Relaxed structures: PtNiGeSi

Hydrostatic pressure was applied to PtNiGeSi. The atoms and the lattice relaxed at each pressure.

PtNiGeSi (Pm), at 2.5 GPa, relaxed in PBEsol (Quantum ESPRESSO):
{"group": "Pm", "cell": {"a": 5.426, "b": 3.475, "c": 5.836, "beta": 90.45}, "sites": [["Ge", "1a", 0.6777, 0, 0.9399], ["Ge", "1b", 0.8175, 0.5, 0.3912], ["Ni", "1a", 0.0224, 0, 0.1953], ["Ni", "1a", 0.4922, 0, 0.3052], ["Pt", "1b", 0.0059, 0.5, 0.8171], ["Pt", "1b", 0.4913, 0.5, 0.6775], ["Si", "1a", 0.1787, 0, 0.5676], ["Si", "1b", 0.3142, 0.5, 0.1061]]}

PtNiGeSi (Pm), at 5 GPa, relaxed in PBEsol (Quantum ESPRESSO):
{"group": "Pm", "cell": {"a": 5.404, "b": 3.461, "c": 5.808, "beta": 90.46}, "sites": [["Ge", "1a", 0.6769, 0, 0.9402], ["Ge", "1b", 0.8182, 0.5, 0.3908], ["Ni", "1a", 0.0229, 0, 0.1945], ["Ni", "1a", 0.4933, 0, 0.3062], ["Pt", "1b", 0.0051, 0.5, 0.8175], ["Pt", "1b", 0.4908, 0.5, 0.6773], ["Si", "1a", 0.1777, 0, 0.5671], ["Si", "1b", 0.3151, 0.5, 0.1065]]}

PtNiGeSi (Pm), at 7.5 GPa, relaxed in PBEsol (Quantum ESPRESSO):
{"group": "Pm", "cell": {"a": 5.384, "b": 3.447, "c": 5.783, "beta": 90.47}, "sites": [["Ge", "1a", 0.6761, 0, 0.9406], ["Ge", "1b", 0.8187, 0.5, 0.3903], ["Ni", "1a", 0.0235, 0, 0.1937], ["Ni", "1a", 0.4941, 0, 0.307], ["Pt", "1b", 0.0044, 0.5, 0.8178], ["Pt", "1b", 0.4904, 0.5, 0.6771], ["Si", "1a", 0.1768, 0, 0.5667], ["Si", "1b", 0.3159, 0.5, 0.1068]]}
